Crystal record: V3CrO8 (Cmmm)

The starting structure is that of VO2 (P4_2/mnm), with 1/4 of the V replaced by Cr in one ordered arrangement.

How was it computed?
PBEsol: plane-wave DFT, gave the structure
MACE-MPA-0: machine-learned potential, relaxed for itself

Computing times, on virtual CPUs of a shared Intel Xeon (Granite Rapids) server
Method | k-points | One run
PBEsol | 8×8×6 | 2.6 min on 2 CPUs
HSE06 | 4×4×4 | 2.5 min on 4 CPUs
MACE-MPA-0 | n/a | under 1 s on 1 CPU
One run is the wall time to compute the 12-atom cell from scratch, at fixed geometry with those k-points, plus any analysis of its bands, orbitals and charges, which differs between methods.

The density of states is a broadened average over interpolated bands, and can be 20% or more from the value at the Fermi level itself. Bulk V3CrO8 was computed with parallel spins. At its relaxed geometry under PBEsol, one antiparallel start ends about 25 meV per magnetic atom higher, and no other order was tried.

Where are the atoms?
The crystal is orthorhombic (Cmmm). Its primitive cell in POSCAR format:
V3CrO8
1.0
0.0174 -4.5125 0
4.5125 0 0
0 0 5.6318
O V Cr
8 3 1
Direct
0.6999 0.3001 0.7562
0.3001 0.6999 0.7562
0.8026 0.8026 0
0.1974 0.1974 0
0.6999 0.3001 0.2438
0.3001 0.6999 0.2438
0.7992 0.7992 0.5
0.2008 0.2008 0.5
0 0 0.7451
0.5 0.5 0
0 0 0.2549
0.5 0.5 0.5

What does the calculation predict?
Formation energy (eV/atom): PBEsol gives −2.330
Spin moment per atom (μB): PBEsol gives 0.41
Volume per atom (Å³): PBEsol gives 9.56, MACE-MPA-0 gives 10.23
Bulk modulus (GPa): MACE-MPA-0 gives 201
Density of states within 0.4 eV of E_F (states/eV per atom): PBEsol gives 0.46

It has no band gap in PBEsol, and the states at the Fermi level are mainly V d.

What is known of its stability?
At 0 K, MACE-MPA-0 finds it unstable, with imaginary vibration in a supercell of 48 atoms (down to 194i cm⁻¹).